Relaxed structures: BaCa4Te5

In BaCa4Te5, a fraction x of the Ca atoms was replaced by Sr. Every composition used one cell of 10 atoms with 4 of these sites, and the atoms and the lattice relaxed.

BaCa4Te5 (C2/m), relaxed in PBEsol+D3 (SIESTA):
{"group": "C2/m", "cell": {"a": 15.012, "b": 4.517, "c": 11.106, "beta": 119.53}, "sites": [["Ba", "2a", 0, 0, 0], ["Ca", "4i", 0.0957, 0.5, 0.3988], ["Ca", "4i", 0.2024, 0, 0.7928], ["Te", "2c", 0, 0, 0.5], ["Te", "4i", 0.1099, 0.5, 0.8915], ["Te", "4i", 0.2052, 0, 0.3144]]}

BaSrCa3Te5 (Cm), relaxed in r2SCAN (our DFT code):
{"group": "Cm", "cell": {"a": 15.439, "b": 4.658, "c": 11.434, "beta": 119.58}, "sites": [["Ba", "2a", 0.0014, 0, 0.9967], ["Ca", "2a", 0.0956, 0.5, 0.4026], ["Ca", "2a", 0.203, 0, 0.7934], ["Ca", "2a", 0.4018, 0, 0.6], ["Sr", "2a", 0.2979, 0.5, 0.2071], ["Te", "2a", 0.0026, 0, 0.5063], ["Te", "2a", 0.1072, 0.5, 0.8844], ["Te", "2a", 0.2007, 0, 0.3181], ["Te", "2a", 0.2944, 0.5, 0.6865], ["Te", "2a", 0.3953, 0, 0.1049]]}

BaSr2Ca2Te5 (C2/m), relaxed in r2SCAN (our DFT code):
{"group": "C2/m", "cell": {"a": 15.587, "b": 4.708, "c": 11.54, "beta": 119.62}, "sites": [["Ba", "2a", 0, 0, 0], ["Ca", "4i", 0.0972, 0.5, 0.4027], ["Sr", "4i", 0.2038, 0, 0.7937], ["Te", "2c", 0, 0, 0.5], ["Te", "4i", 0.1023, 0.5, 0.8883], ["Te", "4i", 0.2008, 0, 0.3175]]}

BaSr2Ca2Te5 (C2/m), relaxed in PBEsol+D3 (SIESTA):
{"group": "C2/m", "cell": {"a": 15.264, "b": 4.613, "c": 11.319, "beta": 119.62}, "sites": [["Ba", "2a", 0, 0, 0], ["Ca", "4i", 0.0966, 0.5, 0.4026], ["Sr", "4i", 0.205, 0, 0.7938], ["Te", "2c", 0, 0, 0.5], ["Te", "4i", 0.1027, 0.5, 0.8883], ["Te", "4i", 0.2002, 0, 0.3177]]}

BaSr3CaTe5 (Cm), relaxed in r2SCAN (our DFT code):
{"group": "Cm", "cell": {"a": 15.745, "b": 4.749, "c": 11.643, "beta": 119.53}, "sites": [["Ba", "2a", 0.0019, 0, 0.0005], ["Ca", "2a", 0.4015, 0, 0.5997], ["Sr", "2a", 0.0968, 0.5, 0.4026], ["Sr", "2a", 0.2023, 0, 0.7938], ["Sr", "2a", 0.2975, 0.5, 0.2035], ["Te", "2a", 0.1021, 0.5, 0.8885], ["Te", "2a", 0.2054, 0, 0.3141], ["Te", "2a", 0.3021, 0.5, 0.6894], ["Te", "2a", 0.3948, 0, 0.1042], ["Te", "2a", 0.4955, 0.5, 0.5038]]}

BaSr4Te5 (C2/m), relaxed in r2SCAN (our DFT code):
{"group": "C2/m", "cell": {"a": 15.898, "b": 4.792, "c": 11.747, "beta": 119.5}, "sites": [["Ba", "2a", 0, 0, 0], ["Sr", "4i", 0.0983, 0.5, 0.4], ["Sr", "4i", 0.201, 0, 0.7966], ["Te", "2c", 0, 0, 0.5], ["Te", "4i", 0.1049, 0.5, 0.8957], ["Te", "4i", 0.2027, 0, 0.3071]]}

BaSr4Te5 (C2/m), relaxed in PBEsol+D3 (SIESTA):
{"group": "C2/m", "cell": {"a": 15.577, "b": 4.693, "c": 11.507, "beta": 119.5}, "sites": [["Ba", "2a", 0, 0, 0], ["Sr", "4i", 0.0978, 0.5, 0.3993], ["Sr", "4i", 0.2014, 0, 0.7964], ["Te", "2c", 0, 0, 0.5], ["Te", "4i", 0.1053, 0.5, 0.896], ["Te", "4i", 0.2026, 0, 0.3074]]}
